Relaxed structures: Ti4Al

Films of Ti4Al with (100) faces were cut to different thicknesses. Each has the bulk's composition, and bare surfaces. Indices refer to the conventional cell of the ordered crystal (Imma). The in-plane lattice was held at the bulk's, and all atoms relaxed.

Ti4Al (Imma), relaxed in r2SCAN:
{"group": "Imma", "cell": {"a": 4.463, "b": 5.593, "c": 13.263}, "sites": [["Al", "4e", 0, 0.25, 0.6099], ["Ti", "4a", 0, 0, 0], ["Ti", "4e", 0, 0.25, 0.397], ["Ti", "8h", 0, 0.0002, 0.199]]}

Ti4Al (Imma), relaxed in PBEsol:
{"group": "Imma", "cell": {"a": 4.4, "b": 5.557, "c": 13.191}, "sites": [["Al", "4e", 0, 0.25, 0.3906], ["Ti", "4a", 0, 0, 0], ["Ti", "4e", 0, 0.25, 0.603], ["Ti", "8h", 0, 0.0006, 0.8011]]}

Ti4Al (Imma), relaxed in r2SCAN+D3(BJ):
{"group": "Imma", "cell": {"a": 4.425, "b": 5.551, "c": 13.18}, "sites": [["Al", "4e", 0, 0.25, 0.6098], ["Ti", "4a", 0, 0, 0], ["Ti", "4e", 0, 0.25, 0.3976], ["Ti", "8h", 0, 0.0003, 0.1992]]}

The (100) surface of Ti4Al (Imma), 4.4 Å film, relaxed in r2SCAN:
20
Lattice="13.2626 0 0 0 5.5935 0 0 0 15.1997" pbc="T T F"
Ti 3.972 0.05 6.518
Ti 3.972 2.746 6.518
Ti 9.291 2.847 6.518
Ti 9.291 5.543 6.518
Ti 1.333 1.398 6.612
Ti 11.929 4.195 6.612
Ti 6.631 0 6.704
Al 11.747 1.398 6.669
Ti 6.631 2.797 6.704
Al 1.516 4.195 6.669
Ti 0 0 8.496
Al 8.147 1.398 8.531
Ti 0 2.797 8.496
Al 5.116 4.195 8.531
Ti 5.298 1.398 8.588
Ti 7.965 4.195 8.588
Ti 2.66 0.05 8.682
Ti 2.66 2.746 8.682
Ti 10.603 2.847 8.682
Ti 10.603 5.543 8.682

The (100) surface of Ti4Al (Imma), 4.4 Å film, relaxed in PBEsol:
20
Lattice="13.1915 0 0 0 5.5574 0 0 0 15.1997" pbc="T T F"
Ti 3.959 0.045 6.55
Ti 1.331 1.389 6.619
Al 11.693 1.389 6.64
Ti 3.959 2.734 6.55
Ti 9.232 2.823 6.55
Al 1.499 4.168 6.64
Ti 11.861 4.168 6.619
Ti 9.232 5.513 6.55
Ti 6.596 0 6.74
Ti 6.596 2.779 6.74
Ti 0 0 8.46
Ti 0 2.779 8.46
Ti 2.637 0.045 8.649
Ti 5.265 1.389 8.581
Al 8.094 1.389 8.559
Ti 2.637 2.734 8.649
Ti 10.555 2.823 8.649
Al 5.097 4.168 8.559
Ti 7.926 4.168 8.581
Ti 10.555 5.513 8.649

The (100) surface of Ti4Al (Imma), 4.4 Å film, relaxed in r2SCAN+D3(BJ):
20
Lattice="13.1805 0 0 0 5.5506 0 0 0 15.1997" pbc="T T F"
Ti 3.943 0.05 6.493
Ti 3.943 2.725 6.493
Ti 9.238 2.826 6.493
Ti 9.238 5.5 6.493
Ti 1.327 1.388 6.605
Ti 11.853 4.163 6.605
Ti 6.59 0 6.683
Al 11.671 1.388 6.673
Ti 6.59 2.775 6.683
Al 1.51 4.163 6.673
Ti 0 0 8.517
Al 8.1 1.388 8.527
Ti 0 2.775 8.517
Al 5.08 4.163 8.527
Ti 5.263 1.388 8.595
Ti 7.917 4.163 8.595
Ti 2.648 0.05 8.706
Ti 2.648 2.725 8.706
Ti 10.533 2.826 8.706
Ti 10.533 5.5 8.706

The (100) surface of Ti4Al (Imma), 6.6 Å film, relaxed in r2SCAN:
30
Lattice="13.2626 0 0 0 5.5935 0 0 0 17.3993" pbc="T T F"
Ti 3.952 0.039 6.41
Ti 3.952 2.758 6.41
Ti 9.31 2.835 6.41
Ti 9.31 5.555 6.41
Ti 1.421 1.398 6.506
Ti 11.842 4.195 6.506
Al 11.788 1.398 6.621
Al 1.474 4.195 6.621
Ti 6.631 0 6.72
Ti 6.631 2.797 6.72
Ti 0 0 8.7
Ti 2.65 0.044 8.7
Ti 5.363 1.398 8.7
Al 8.17 1.398 8.7
Ti 0 2.797 8.7
Ti 2.65 2.753 8.7
Ti 10.612 2.841 8.7
Al 5.093 4.195 8.7
Ti 7.9 4.195 8.7
Ti 10.612 5.549 8.7
Ti 6.631 0 10.679
Ti 6.631 2.797 10.679
Al 11.788 1.398 10.778
Al 1.474 4.195 10.778
Ti 1.421 1.398 10.894
Ti 11.842 4.195 10.894
Ti 3.952 0.039 10.99
Ti 3.952 2.758 10.99
Ti 9.31 2.835 10.99
Ti 9.31 5.555 10.99

The (100) surface of Ti4Al (Imma), 6.6 Å film, relaxed in PBEsol:
30
Lattice="13.1915 0 0 0 5.5574 0 0 0 17.3993" pbc="T T F"
Ti 3.937 0.033 6.464
Ti 3.937 2.746 6.464
Ti 9.254 2.812 6.464
Ti 9.254 5.525 6.464
Ti 1.403 1.389 6.595
Al 11.729 1.389 6.634
Al 1.463 4.168 6.634
Ti 11.788 4.168 6.595
Ti 6.596 0 6.747
Ti 6.596 2.779 6.747
Ti 0 0 8.7
Ti 2.651 0.04 8.7
Ti 5.345 1.389 8.7
Al 8.12 1.389 8.7
Ti 2.651 2.739 8.7
Ti 0 2.779 8.7
Ti 10.541 2.819 8.7
Al 5.072 4.168 8.7
Ti 7.847 4.168 8.7
Ti 10.541 5.518 8.7
Ti 6.596 0 10.652
Ti 6.596 2.779 10.652
Ti 1.403 1.389 10.804
Al 11.729 1.389 10.766
Al 1.463 4.168 10.766
Ti 11.788 4.168 10.804
Ti 3.937 0.033 10.935
Ti 3.937 2.746 10.935
Ti 9.254 2.812 10.935
Ti 9.254 5.525 10.935

The (100) surface of Ti4Al (Imma), 6.6 Å film, relaxed in r2SCAN+D3(BJ):
30
Lattice="13.1805 0 0 0 5.5506 0 0 0 17.3993" pbc="T T F"
Ti 3.93 0.036 6.406
Ti 3.93 2.739 6.406
Ti 9.251 2.811 6.406
Ti 9.251 5.515 6.406
Ti 1.405 1.388 6.495
Ti 11.776 4.163 6.495
Al 11.718 1.388 6.619
Al 1.463 4.163 6.619
Ti 6.59 0 6.717
Ti 6.59 2.775 6.717
Ti 0 0 8.7
Ti 2.635 0.044 8.7
Ti 5.327 1.388 8.7
Al 8.119 1.388 8.7
Ti 2.635 2.732 8.7
Ti 0 2.775 8.7
Ti 10.546 2.819 8.7
Al 5.062 4.163 8.7
Ti 7.854 4.163 8.7
Ti 10.546 5.507 8.7
Ti 6.59 0 10.682
Ti 6.59 2.775 10.682
Al 11.718 1.388 10.78
Al 1.463 4.163 10.78
Ti 1.405 1.388 10.904
Ti 11.776 4.163 10.904
Ti 3.93 0.036 10.993
Ti 3.93 2.739 10.993
Ti 9.251 2.811 10.993
Ti 9.251 5.515 10.993

The (100) surface of Ti4Al (Imma), 8.8 Å film, relaxed in r2SCAN:
40
Lattice="13.2626 0 0 0 5.5935 0 0 0 19.599" pbc="T T F"
Ti 3.96 0.031 6.442
Ti 3.96 2.766 6.442
Ti 9.303 2.828 6.442
Ti 9.303 5.563 6.442
Ti 1.376 1.398 6.515
Ti 11.886 4.195 6.515
Al 11.779 1.398 6.602
Al 1.483 4.195 6.602
Ti 6.631 0 6.694
Ti 6.631 2.797 6.694
Ti 0 0 8.626
Ti 2.672 0.027 8.647
Ti 0 2.797 8.626
Ti 2.672 2.769 8.647
Ti 10.591 2.824 8.647
Ti 10.591 5.566 8.647
Ti 5.308 1.398 8.689
Al 8.125 1.398 8.689
Al 5.137 4.195 8.689
Ti 7.955 4.195 8.689
Ti 1.323 1.398 10.91
Al 11.768 1.398 10.91
Al 1.494 4.195 10.91
Ti 11.939 4.195 10.91
Ti 3.959 0.027 10.952
Ti 6.631 0 10.973
Ti 3.959 2.769 10.952
Ti 6.631 2.797 10.973
Ti 9.303 2.824 10.952
Ti 9.303 5.566 10.952
Ti 0 0 12.905
Ti 0 2.797 12.905
Al 8.115 1.398 12.997
Al 5.148 4.195 12.997
Ti 5.255 1.398 13.084
Ti 8.008 4.195 13.084
Ti 2.672 0.031 13.157
Ti 2.672 2.766 13.157
Ti 10.591 2.828 13.157
Ti 10.591 5.563 13.157

The (100) surface of Ti4Al (Imma), 8.8 Å film, relaxed in PBEsol:
40
Lattice="13.1915 0 0 0 5.5574 0 0 0 19.599" pbc="T T F"
Ti 3.962 0.023 6.528
Ti 3.962 2.756 6.528
Ti 9.229 2.801 6.528
Ti 9.229 5.535 6.528
Ti 1.362 1.389 6.585
Al 11.718 1.389 6.609
Al 1.474 4.168 6.609
Ti 11.83 4.168 6.585
Ti 6.596 0 6.782
Ti 6.596 2.779 6.782
Ti 0 0 8.608
Ti 2.656 0.027 8.646
Ti 0 2.779 8.608
Ti 2.656 2.752 8.646
Ti 10.535 2.805 8.646
Ti 10.535 5.531 8.646
Ti 5.278 1.389 8.74
Al 8.077 1.389 8.733
Al 5.115 4.168 8.733
Ti 7.913 4.168 8.74
Ti 1.318 1.389 10.859
Al 11.711 1.389 10.866
Al 1.481 4.168 10.866
Ti 11.874 4.168 10.859
Ti 3.939 0.027 10.953
Ti 6.596 0 10.991
Ti 3.939 2.752 10.953
Ti 6.596 2.779 10.991
Ti 9.252 2.805 10.953
Ti 9.252 5.531 10.953
Ti 0 0 12.817
Ti 0 2.779 12.817
Ti 5.234 1.389 13.014
Al 8.069 1.389 12.99
Al 5.122 4.168 12.99
Ti 7.958 4.168 13.014
Ti 2.634 0.023 13.071
Ti 2.634 2.756 13.071
Ti 10.558 2.801 13.071
Ti 10.558 5.535 13.071

The (100) surface of Ti4Al (Imma), 8.8 Å film, relaxed in r2SCAN+D3(BJ):
40
Lattice="13.1805 0 0 0 5.5506 0 0 0 19.599" pbc="T T F"
Ti 3.935 0.03 6.439
Ti 3.935 2.745 6.439
Ti 9.246 2.805 6.439
Ti 9.246 5.52 6.439
Ti 1.366 1.388 6.512
Ti 11.815 4.163 6.512
Al 11.711 1.388 6.608
Al 1.47 4.163 6.608
Ti 6.59 0 6.691
Ti 6.59 2.775 6.691
Ti 0 0 8.647
Ti 0 2.775 8.647
Ti 2.655 0.027 8.656
Ti 5.279 1.388 8.688
Al 8.075 1.388 8.69
Ti 2.655 2.749 8.656
Ti 10.526 2.802 8.656
Al 5.106 4.163 8.69
Ti 7.901 4.163 8.688
Ti 10.526 5.524 8.656
Ti 3.935 0.027 10.943
Ti 1.311 1.388 10.911
Al 11.696 1.388 10.909
Ti 3.935 2.749 10.943
Ti 9.245 2.802 10.943
Al 1.484 4.163 10.909
Ti 11.87 4.163 10.911
Ti 9.245 5.524 10.943
Ti 6.59 0 10.952
Ti 6.59 2.775 10.952
Ti 0 0 12.908
Ti 0 2.775 12.908
Al 8.06 1.388 12.991
Al 5.12 4.163 12.991
Ti 5.225 1.388 13.087
Ti 7.956 4.163 13.087
Ti 2.655 0.03 13.16
Ti 2.655 2.745 13.16
Ti 10.525 2.805 13.16
Ti 10.525 5.52 13.16
